Relaxed structures: VAu2

Superlattices of VAu2 and VAg2 were built with (001) interfaces. Each has n planes of Au and then n of Ag, and n was varied. Each stands free: its atoms and lattice relaxed, so the two kinds of layer share one in-plane lattice. The two pure crystals are given unstrained, in the same structure.

VAu2 (C2/m), relaxed in PBEsol (VASP):
{"group": "C2/m", "cell": {"a": 4.843, "b": 8.348, "c": 4.869, "beta": 107.26}, "sites": [["Au", "8j", 0.233, 0.3368, 0.2563], ["V", "4i", 0.2001, 0, 0.2064]]}

VAgAu (Cm), 1 + 1 superlattice, relaxed in PBEsol (VASP):
{"group": "Cm", "cell": {"a": 4.917, "b": 8.37, "c": 4.94, "beta": 111.71}, "sites": [["Ag", "4b", 0.235, 0.3351, 0.2584], ["Au", "4b", 0.265, 0.1647, 0.7429], ["V", "2a", 0.1872, 0, 0.1904], ["V", "2a", 0.3128, 0.5, 0.8069]]}

VAgAu (C2/m), 2 + 2 superlattice, relaxed in PBEsol (VASP):
{"group": "C2/m", "cell": {"a": 4.907, "b": 8.372, "c": 9.31, "beta": 98.05}, "sites": [["Ag", "8j", 0.1459, 0.3361, 0.3822], ["Au", "8j", 0.1454, 0.1654, 0.8757], ["V", "4i", 0.1584, 0, 0.3399], ["V", "4i", 0.1598, 0.5, 0.8507]]}

VAg2 (C2/m), relaxed in PBEsol (VASP):
{"group": "C2/m", "cell": {"a": 4.941, "b": 8.396, "c": 4.984, "beta": 112.88}, "sites": [["Ag", "8j", 0.2315, 0.3347, 0.26], ["V", "4i", 0.1784, 0, 0.1827]]}
